Trigonal Hg2H from first principles

Hg2H was derived from Ag2F (P-3m1) by replacing F by H, then replacing Ag by Hg.

The geometry is from LDA (VASP, 520 eV cutoff) under symmetry constraints. Values from r2SCAN (VASP) and PBE+D3 (GPAW) follow a separate relaxation.

Computing times, on virtual CPUs of a shared server
Method | k-points | One run
LDA (VASP) | 15×15×8 | not given
PBE+D3 (GPAW) | 15×15×8 | 80 s on 2 CPUs
r2SCAN (VASP) | 15×15×8 | not given
One run is the wall time to compute the 3-atom cell from scratch, at fixed geometry with those k-points, plus any analysis of its bands, orbitals and charges, which differs between methods.

The cell's proportions changed by 36% as it relaxed. A machine-learned potential finds that this structure, once disturbed, distorts and gains at least 209 meV per atom. The density of states is a broadened average over interpolated bands, and can be 20% or more from the value at the Fermi level itself. LDA: This metal's shear constants change too much with the k-mesh or smearing to give. The Fermi velocity is from interpolated bands, which at times puts it 10 to 20% too low.

The crystal is trigonal (P-3m1). Its primitive cell in fractional coordinates:
a, b, c = 3.595, 3.595, 4.415 Å; α, β, γ = 90°, 90°, 120°
H 0 0 0
Hg 0.3333 0.6667 0.7364
Hg 0.6667 0.3333 0.2636

Property | LDA | r2SCAN | PBE+D3
Formation energy (eV/atom) | 0.323 | n/a | 0.404
Volume per atom (Å³) | 16.47 | 18.35 | 18.42
Density of states at E_F (states/eV per atom) | 0.24 | 0.21 | 0.24
Mean Fermi velocity (10⁵ m/s) | 11.5 | 10.9 | 10.8

It has no band gap in LDA, and the states at the Fermi level are mainly Hg s and Hg p. The machine-learned potential SevenNet-0 has no result, as it relaxes the crystal to another structure.

At 0 K, LDA finds it unstable against strain. In LDA it is unstable against its elements.